Relaxed structures: RbKSc2S4

In RbKSc2S4, every K atom was replaced by Na, Cs or Tl. Each began in the structure of RbKSc2S4, and the atoms and the lattice relaxed within its symmetry.

RbKSc2S4 (P-6m2), relaxed in HSE06 (VASP):
{"group": "P-6m2", "cell": {"a": 3.835, "c": 14.868}, "sites": [["K", "1b", 0, 0, 0.5], ["Rb", "1e", "2/3", "1/3", 0], ["S", "2g", 0, 0, 0.1616], ["S", "2i", "2/3", "1/3", 0.3491], ["Sc", "2h", "1/3", "2/3", 0.2553]]}

RbKSc2S4 (P-6m2), relaxed in PBEsol (GPAW):
{"group": "P-6m2", "cell": {"a": 3.791, "c": 14.684}, "sites": [["K", "1b", 0, 0, 0.5], ["Rb", "1e", "2/3", "1/3", 0], ["S", "2g", 0, 0, 0.1608], ["S", "2i", "2/3", "1/3", 0.3501], ["Sc", "2h", "1/3", "2/3", 0.2555]]}

RbKSc2S4 (P-6m2), relaxed in LDA (VASP):
{"group": "P-6m2", "cell": {"a": 3.75, "c": 14.497}, "sites": [["K", "1b", 0, 0, 0.5], ["Rb", "1e", "2/3", "1/3", 0], ["S", "2g", 0, 0, 0.1601], ["S", "2i", "2/3", "1/3", 0.3512], ["Sc", "2h", "1/3", "2/3", 0.2557]]}

RbKSc2S4 (P-6m2), relaxed in TM (VASP):
{"group": "P-6m2", "cell": {"a": 3.812, "c": 14.803}, "sites": [["K", "1b", 0, 0, 0.5], ["Rb", "1e", "2/3", "1/3", 0], ["S", "2g", 0, 0, 0.1605], ["S", "2i", "2/3", "1/3", 0.3506], ["Sc", "2h", "1/3", "2/3", 0.2555]]}

RbNaSc2S4 (P-6m2), relaxed in HSE06 (VASP):
{"group": "P-6m2", "cell": {"a": 3.797, "c": 14.284}, "sites": [["Na", "1b", 0, 0, 0.5], ["Rb", "1e", "2/3", "1/3", 0], ["S", "2g", 0, 0, 0.1686], ["S", "2i", "2/3", "1/3", 0.3658], ["Sc", "2h", "1/3", "2/3", 0.2671]]}

RbNaSc2S4 (P-6m2), relaxed in PBEsol (GPAW):
{"group": "P-6m2", "cell": {"a": 3.758, "c": 14.137}, "sites": [["Na", "1b", 0, 0, 0.5], ["Rb", "1e", "2/3", "1/3", 0], ["S", "2g", 0, 0, 0.1675], ["S", "2i", "2/3", "1/3", 0.366], ["Sc", "2h", "1/3", "2/3", 0.2667]]}

RbNaSc2S4 (P-6m2), relaxed in TM (VASP):
{"group": "P-6m2", "cell": {"a": 3.776, "c": 14.191}, "sites": [["Na", "1b", 0, 0, 0.5], ["Rb", "1e", "2/3", "1/3", 0], ["S", "2g", 0, 0, 0.1679], ["S", "2i", "2/3", "1/3", 0.368], ["Sc", "2h", "1/3", "2/3", 0.2679]]}

RbCsSc2S4 (P-6m2), relaxed in HSE06 (VASP):
{"group": "P-6m2", "cell": {"a": 3.865, "c": 15.496}, "sites": [["Cs", "1b", 0, 0, 0.5], ["Rb", "1e", "2/3", "1/3", 0], ["S", "2g", 0, 0, 0.1547], ["S", "2i", "2/3", "1/3", 0.3331], ["Sc", "2h", "1/3", "2/3", 0.244]]}

RbCsSc2S4 (P-6m2), relaxed in PBEsol (GPAW):
{"group": "P-6m2", "cell": {"a": 3.818, "c": 15.31}, "sites": [["Cs", "1b", 0, 0, 0.5], ["Rb", "1e", "2/3", "1/3", 0], ["S", "2g", 0, 0, 0.154], ["S", "2i", "2/3", "1/3", 0.3341], ["Sc", "2h", "1/3", "2/3", 0.2441]]}

RbCsSc2S4 (P-6m2), relaxed in TM (VASP):
{"group": "P-6m2", "cell": {"a": 3.839, "c": 15.474}, "sites": [["Cs", "1b", 0, 0, 0.5], ["Rb", "1e", "2/3", "1/3", 0], ["S", "2g", 0, 0, 0.1534], ["S", "2i", "2/3", "1/3", 0.3337], ["Sc", "2h", "1/3", "2/3", 0.2435]]}

RbTlSc2S4 (P-6m2), relaxed in PBEsol (GPAW):
{"group": "P-6m2", "cell": {"a": 3.767, "c": 14.834}, "sites": [["Rb", "1e", "2/3", "1/3", 0], ["S", "2g", 0, 0, 0.1595], ["S", "2i", "2/3", "1/3", 0.3482], ["Sc", "2h", "1/3", "2/3", 0.2538], ["Tl", "1b", 0, 0, 0.5]]}

RbTlSc2S4 (P-6m2), relaxed in r2SCAN (VASP):
{"group": "P-6m2", "cell": {"a": 3.822, "c": 15.059}, "sites": [["Rb", "1e", "2/3", "1/3", 0], ["S", "2g", 0, 0, 0.1597], ["S", "2i", "2/3", "1/3", 0.3462], ["Sc", "2h", "1/3", "2/3", 0.2531], ["Tl", "1b", 0, 0, 0.5]]}

RbTlSc2S4 (P-6m2), relaxed in LDA (VASP):
{"group": "P-6m2", "cell": {"a": 3.726, "c": 14.678}, "sites": [["Rb", "1e", "2/3", "1/3", 0], ["S", "2g", 0, 0, 0.1585], ["S", "2i", "2/3", "1/3", 0.3488], ["Sc", "2h", "1/3", "2/3", 0.2536], ["Tl", "1b", 0, 0, 0.5]]}

RbTlSc2S4 (P-6m2), relaxed in TM (VASP):
{"group": "P-6m2", "cell": {"a": 3.786, "c": 15.022}, "sites": [["Rb", "1e", "2/3", "1/3", 0], ["S", "2g", 0, 0, 0.1585], ["S", "2i", "2/3", "1/3", 0.347], ["Sc", "2h", "1/3", "2/3", 0.2527], ["Tl", "1b", 0, 0, 0.5]]}
